Relaxed structures: Cd5S3Te2

In Cd5S3Te2, one S atom in 12 (site 2 of 3) was replaced by Cl or I. All runs used one cell of 40 atoms, in which the atoms and the lattice relaxed.

Cl substituting for S (site 2 of 3) in Cd5S3Te2 (R3m), 1 in 12, relaxed in r2SCAN:
{"group": "R3m", "cell": {"a": 8.754, "c": 53.378}, "sites": [["Cd", "3a", 0, 0, 0.0929], ["Cd", "3a", 0, 0, 0.2985], ["Cd", "3a", 0, 0, 0.5004], ["Cd", "3a", 0, 0, 0.6979], ["Cd", "3a", 0, 0, 0.9079], ["Cd", "9b", 0.0012, 0.5006, 0.5005], ["Cd", "9b", 0.0296, 0.5148, 0.6985], ["Cd", "9b", 0.1669, 0.3337, 0.2415], ["Cd", "9b", 0.1673, 0.3347, 0.4255], ["Cd", "9b", 0.1677, 0.3354, 0.6349], ["Cl", "3a", 0, 0, 0.3504], ["S", "3a", 0, 0, 0.7454], ["S", "3a", 0, 0, 0.9556], ["S", "9b", 0.0029, 0.5015, 0.3498], ["S", "9b", 0.1667, 0.3334, 0.2893], ["S", "9b", 0.167, 0.334, 0.0788], ["Te", "3a", 0, 0, 0.1458], ["Te", "3a", 0, 0, 0.5532], ["Te", "9b", 0.0003, 0.5001, 0.1454], ["Te", "9b", 0.1668, 0.3337, 0.8866]]}

Cl substituting for S (site 2 of 3) in Cd5S3Te2 (R3m), 1 in 12, relaxed in PBEsol:
{"group": "R3m", "cell": {"a": 8.664, "c": 52.898}, "sites": [["Cd", "3a", 0, 0, 0.0929], ["Cd", "3a", 0, 0, 0.2984], ["Cd", "3a", 0, 0, 0.5005], ["Cd", "3a", 0, 0, 0.698], ["Cd", "3a", 0, 0, 0.9079], ["Cd", "9b", 0.001, 0.5005, 0.5005], ["Cd", "9b", 0.0296, 0.5148, 0.6985], ["Cd", "9b", 0.1668, 0.3336, 0.2415], ["Cd", "9b", 0.1673, 0.3346, 0.4256], ["Cd", "9b", 0.1678, 0.3356, 0.6348], ["Cl", "3a", 0, 0, 0.3505], ["S", "3a", 0, 0, 0.7455], ["S", "3a", 0, 0, 0.9555], ["S", "9b", 0.0032, 0.5016, 0.3498], ["S", "9b", 0.1668, 0.3337, 0.2893], ["S", "9b", 0.1671, 0.3341, 0.0789], ["Te", "3a", 0, 0, 0.1457], ["Te", "3a", 0, 0, 0.5532], ["Te", "9b", 0.0004, 0.5002, 0.1454], ["Te", "9b", 0.1669, 0.3338, 0.8864]]}

Cl substituting for S (site 2 of 3) in Cd5S3Te2 (R3m), 1 in 12, relaxed in HSE06:
{"group": "R3m", "cell": {"a": 8.762, "c": 53.533}, "sites": [["Cd", "3a", 0, 0, 0.2018], ["Cd", "3a", 0, 0, 0.4067], ["Cd", "3a", 0, 0, 0.5922], ["Cd", "3a", 0, 0, 0.802], ["Cd", "3a", 0, 0, 0.9997], ["Cd", "9b", 0.0007, 0.5003, 0.5921], ["Cd", "9b", 0.0014, 0.5007, 0.4076], ["Cd", "9b", 0.0021, 0.5011, 0.1984], ["Cd", "9b", 0.1673, 0.3347, 0.3328], ["Cd", "9b", 0.182, 0.3641, 0.1346], ["Cl", "3a", 0, 0, 0.1498], ["S", "3a", 0, 0, 0.5446], ["S", "3a", 0, 0, 0.7546], ["S", "9b", 0.0001, 0.5001, 0.5444], ["S", "9b", 0.0003, 0.5002, 0.7545], ["S", "9b", 0.1678, 0.3356, 0.4835], ["Te", "3a", 0, 0, 0.3539], ["Te", "3a", 0, 0, 0.947], ["Te", "9b", 0.0002, 0.5001, 0.9469], ["Te", "9b", 0.1667, 0.3334, 0.6878]]}

I substituting for S (site 2 of 3) in Cd5S3Te2 (R3m), 1 in 12, relaxed in r2SCAN:
{"group": "R3m", "cell": {"a": 8.786, "c": 53.652}, "sites": [["Cd", "3a", 0, 0, 0.0916], ["Cd", "3a", 0, 0, 0.302], ["Cd", "3a", 0, 0, 0.5008], ["Cd", "3a", 0, 0, 0.7061], ["Cd", "3a", 0, 0, 0.9052], ["Cd", "9b", 0.0018, 0.5009, 0.6986], ["Cd", "9b", 0.0023, 0.5012, 0.9077], ["Cd", "9b", 0.004, 0.502, 0.0928], ["Cd", "9b", 0.1683, 0.3365, 0.8325], ["Cd", "9b", 0.1903, 0.3805, 0.6333], ["I", "3a", 0, 0, 0.6496], ["S", "3a", 0, 0, 0.0442], ["S", "3a", 0, 0, 0.2547], ["S", "9b", 0.0034, 0.5017, 0.0452], ["S", "9b", 0.168, 0.3359, 0.5868], ["S", "9b", 0.1681, 0.3362, 0.9836], ["Te", "3a", 0, 0, 0.4482], ["Te", "3a", 0, 0, 0.8527], ["Te", "9b", 0.0018, 0.5009, 0.8546], ["Te", "9b", 0.1672, 0.3343, 0.78]]}

I substituting for S (site 2 of 3) in Cd5S3Te2 (R3m), 1 in 12, relaxed in PBEsol:
{"group": "R3m", "cell": {"a": 8.694, "c": 53.157}, "sites": [["Cd", "3a", 0, 0, 0.0007], ["Cd", "3a", 0, 0, 0.2059], ["Cd", "3a", 0, 0, 0.4054], ["Cd", "3a", 0, 0, 0.5917], ["Cd", "3a", 0, 0, 0.8019], ["Cd", "9b", 0.0021, 0.501, 0.1987], ["Cd", "9b", 0.0022, 0.5011, 0.4076], ["Cd", "9b", 0.0037, 0.5019, 0.5927], ["Cd", "9b", 0.1681, 0.3363, 0.3325], ["Cd", "9b", 0.1897, 0.3793, 0.1333], ["I", "3a", 0, 0, 0.1496], ["S", "3a", 0, 0, 0.5443], ["S", "3a", 0, 0, 0.7545], ["S", "9b", 0.0036, 0.5018, 0.5451], ["S", "9b", 0.1678, 0.3356, 0.0867], ["S", "9b", 0.1682, 0.3365, 0.4836], ["Te", "3a", 0, 0, 0.3529], ["Te", "3a", 0, 0, 0.9482], ["Te", "9b", 0.0017, 0.5009, 0.3546], ["Te", "9b", 0.1671, 0.3342, 0.2801]]}

I substituting for S (site 2 of 3) in Cd5S3Te2 (R3m), 1 in 12, relaxed in HSE06:
{"group": "R3m", "cell": {"a": 8.793, "c": 53.784}, "sites": [["Cd", "3a", 0, 0, 0.0949], ["Cd", "3a", 0, 0, 0.294], ["Cd", "3a", 0, 0, 0.4993], ["Cd", "3a", 0, 0, 0.6982], ["Cd", "3a", 0, 0, 0.9081], ["Cd", "9b", 0.0027, 0.5014, 0.5008], ["Cd", "9b", 0.0465, 0.5232, 0.7002], ["Cd", "9b", 0.1677, 0.3354, 0.6348], ["Cd", "9b", 0.1679, 0.3357, 0.426], ["Cd", "9b", 0.1685, 0.3369, 0.2404], ["I", "3a", 0, 0, 0.3503], ["S", "3a", 0, 0, 0.7454], ["S", "3a", 0, 0, 0.9555], ["S", "9b", 0.0021, 0.5011, 0.3498], ["S", "9b", 0.0025, 0.5012, 0.7466], ["S", "9b", 0.1681, 0.3362, 0.2879], ["Te", "3a", 0, 0, 0.1472], ["Te", "3a", 0, 0, 0.5518], ["Te", "9b", 0.001, 0.5005, 0.5532], ["Te", "9b", 0.1675, 0.3349, 0.4789]]}
